Computed properties of BaPtBiO6 (P-31m)

This crystal was modelled from BaPtBiO6 (P312) by rearranging the Pt and Bi atoms into a pattern of space group P-31m.

r2SCAN: meta-GGA DFT (VASP), gave the structure
SevenNet-l3i5: machine-learned potential, relaxed for itself

Computing times, on virtual CPUs of a shared AMD EPYC server
Method | k-points | One run
r2SCAN (VASP) | 7×7×3 | not given
r2SCAN (GPAW) | 7×7×3 | 49 min on 8 CPUs
rSCAN (VASP) | 7×7×3 | not given
TM (VASP) | 7×7×3 | not given
SevenNet-l3i5 | n/a | 1.1 s on 1 CPU
One run is the wall time to compute the 18-atom cell from scratch, at fixed geometry with those k-points, plus any analysis of its bands, orbitals and charges, which differs between methods.

The density of states is a broadened average over interpolated bands, and can be 20% or more from the value at the Fermi level itself. A review of the runs doubts the density of states, as the average over energy may be far from the value at the Fermi level itself, and can even change the other way.

data_BaPtBiO6
_symmetry_space_group_name_H-M 'P-31m'
_symmetry_Int_Tables_number 162
_cell_length_a 5.454
_cell_length_b 5.454
_cell_length_c 11.43
_cell_angle_alpha 90
_cell_angle_beta 90
_cell_angle_gamma 120
loop_
_atom_site_label
_atom_site_fract_x
_atom_site_fract_y
_atom_site_fract_z
O1 0 0.3832 0.0925
O2 0 0.3731 0.6055
Ba1 0 0 0.2393
Pt1 0.3333 0.6667 0
Bi1 0.3333 0.6667 0.5

Property | r2SCAN | SevenNet-l3i5
Formation energy (eV/atom) | −1.324 | −1.180
Volume per atom (Å³) | 16.36 | 16.90
Bulk modulus (GPa) | n/a | 78
Density of states within 0.4 eV of E_F (states/eV per atom) | 0.32 | n/a

It has no band gap in r2SCAN, and the states at the Fermi level are mainly O p and Pt d. The hybrid HSE06 in the program VASP has no result, as it failed a test of convergence.

At 0 K, SevenNet-l3i5 finds no imaginary vibration in a supercell of 72 atoms. In r2SCAN another ordering, of space group P-31c, lies 14 meV/atom lower.